Monoclinic La4SnGe3 from first principles

This crystal was derived from LaSn (Cmcm) by replacing 75% of the Sn by Ge in an ordered pattern.

Method
r2SCAN: meta-GGA DFT (our DFT code), gave the structure
PBEsol: plane-wave DFT (our DFT code), relaxed for itself
SevenNet-l3i5: machine-learned potential, relaxed for itself

Computing times, on virtual CPUs of a shared AMD EPYC server
Method | k-points | One run
r2SCAN (our DFT code) | 7×6×6 | 3.5 min on 1 CPU
PBEsol (our DFT code) | 7×6×6 | 2.1 min on 1 CPU
LAK (VASP) | 7×6×6 | not given
SevenNet-l3i5 | n/a | under 1 s on 1 CPU
One run is the wall time to compute the 8-atom cell from scratch, at fixed geometry with those k-points, plus any analysis of its bands, orbitals and charges, which differs between methods.

The density of states is a broadened average over interpolated bands, and can be 20% or more from the value at the Fermi level itself.

Structure
The crystal is monoclinic (Cm). Its primitive cell in POSCAR format:
La4SnGe3
1.0
2.355 -5.7519 0
4.7029 -0.0029 4.2061
-4.7029 0.0029 4.2061
Ge Sn La
3 1 4
Direct
0.1636 0.3274 0.9084
0.1636 0.8416 0.4226
0.8477 0.1638 0.5862
0.8394 0.6642 0.0858
0.7202 0.1956 0.0565
0.7202 0.6935 0.5544
0.264 0.8097 0.9403
0.2812 0.3042 0.4458

Properties
Property | r2SCAN | PBEsol | SevenNet-l3i5
Formation energy (eV/atom) | −0.905 | −0.839 | −0.827
Volume per atom (Å³) | 28.44 | 27.29 | 28.52
Bulk modulus (GPa) | n/a | 67 | 56
Density of states within 0.4 eV of E_F (states/eV per atom) | 0.73 | 0.80 | n/a
Shear modulus (GPa) | n/a | 38 | 21
Debye temperature from elasticity (K) | n/a | 259 | 197

It has no band gap in r2SCAN, and the states at the Fermi level are mainly La d. PBEsol in the program GPAW has no result, as it didn't converge within the allowed steps.

Stability
At 0 K, r2SCAN finds no imaginary vibration at the zone centre. Its r2SCAN energy of mixing from LaSn and LaGe in the Cmcm structure is +21 meV/atom.